Relaxed structures: SnSiC2

Films of SnSiC2 were cut with (10-10) or (11-20) faces. Each has the bulk's composition, and bare surfaces. The in-plane lattice was held at the bulk's, and all atoms relaxed.

The (11-20) surface of SnSiC2 (P63mc), 8.4 Å film, relaxed in PBE:
40
Lattice="11.0459 0 0 0 5.788 0 0 0 19.6835" pbc="T T F"
C 3.036 0.926 6.37
C 8.559 4.862 6.37
Sn 2.028 2.76 6.471
Sn 7.551 3.029 6.471
C 5.469 2.845 6.731
C 10.991 2.943 6.731
Si 4.705 1.219 6.936
Si 10.228 4.569 6.936
Sn 7.599 0.021 8.069
C 8.466 1.953 8.099
C 2.944 3.835 8.099
Sn 2.076 5.767 8.069
C 10.907 0.022 8.221
Si 10.345 1.926 8.179
Si 4.822 3.862 8.179
C 5.384 5.766 8.221
C 2.901 0.924 9.842
Si 4.786 0.983 9.842
Sn 2.041 2.884 9.842
C 5.341 2.926 9.842
Sn 7.564 2.904 9.842
C 10.864 2.862 9.842
Si 10.309 4.805 9.842
C 8.424 4.864 9.842
C 10.907 0.022 11.462
Si 10.345 1.926 11.504
Si 4.822 3.862 11.504
C 5.384 5.766 11.462
Sn 7.599 0.021 11.615
C 8.466 1.953 11.585
C 2.944 3.835 11.585
Sn 2.076 5.767 11.615
Si 4.705 1.219 12.747
Si 10.228 4.569 12.747
C 5.469 2.845 12.952
C 10.991 2.943 12.952
Sn 2.028 2.76 13.213
Sn 7.551 3.029 13.213
C 3.036 0.926 13.313
C 8.559 4.862 13.313
